Crystal record: MgAu2ZnSn (P3m1)

This crystal was derived from MgAu2ZnAl (P3m1) by replacing Al by Sn.

We optimised the atoms and lattice with plane-wave r2SCAN in our DFT code, keeping the symmetry. For comparison we relaxed it with the hybrid HSE06 (our DFT code), PBEsol (our DFT code) and the machine-learned potential PET-MAD-S 1.6.

Computing times, on virtual CPUs of a shared Intel Xeon server
Method | k-points | One run
r2SCAN (our DFT code) | 9×9×7 | 2.6 min on 1 CPU
PBEsol (our DFT code) | 9×9×7 | 91 s on 1 CPU
r2SCAN+SOC (our DFT code) | 9×9×7 | 3 min on 2 CPUs
HSE06 (our DFT code) | 7×7×6 | 2.6 min on 4 CPUs
PET-MAD-S 1.6 | n/a | under 1 s on 1 CPU
One run is the wall time to compute the 5-atom cell from scratch, at fixed geometry with those k-points, plus any analysis of its bands, orbitals and charges, which differs between methods.

HSE06 tends to make a metal's bands too wide and its moments too large, so a GGA is often nearer to measurement. The density of states is a broadened average over interpolated bands, and can be 20% or more from the value at the Fermi level itself.

Property | r2SCAN | HSE06 | PBEsol | PET-MAD-S 1.6
Formation energy (eV/atom) | −0.291 | −0.311 | −0.305 | −0.281
Volume per atom (Å³) | 19.89 | 19.94 | 19.59 | 19.86
Bulk modulus (GPa) | n/a | 79 | 82 | 72
Density of states at E_F (states/eV per atom) | 0.24 | 0.19 | 0.25 | n/a
Shear modulus (GPa) | n/a | n/a | 21 | 16
Debye temperature from elasticity (K) | n/a | n/a | 177 | 158
Highest phonon at Γ (cm⁻¹) | 242 | 251 | 253 | 254

It has no band gap in r2SCAN. It has none in HSE06 either. With 12×12×9 k-points in place of 9×9×7, r2SCAN gives a density of states at E_F of 0.27 states/eV per atom. Local-orbital optB88-vdW in the program CP2K has no result, as it failed a test of convergence.

At 0 K, r2SCAN finds no imaginary vibration at the zone centre.

The crystal is trigonal (P3m1). Its primitive cell in fractional coordinates:
a, b, c = 4.593, 4.593, 5.441 Å; α, β, γ = 90°, 90°, 120°
Mg 0 0 0.9886
Sn 0.6667 0.3333 0.3534
Zn 0.3333 0.6667 0.6795
Au 0.3333 0.6667 0.1834
Au 0.6667 0.3333 0.8387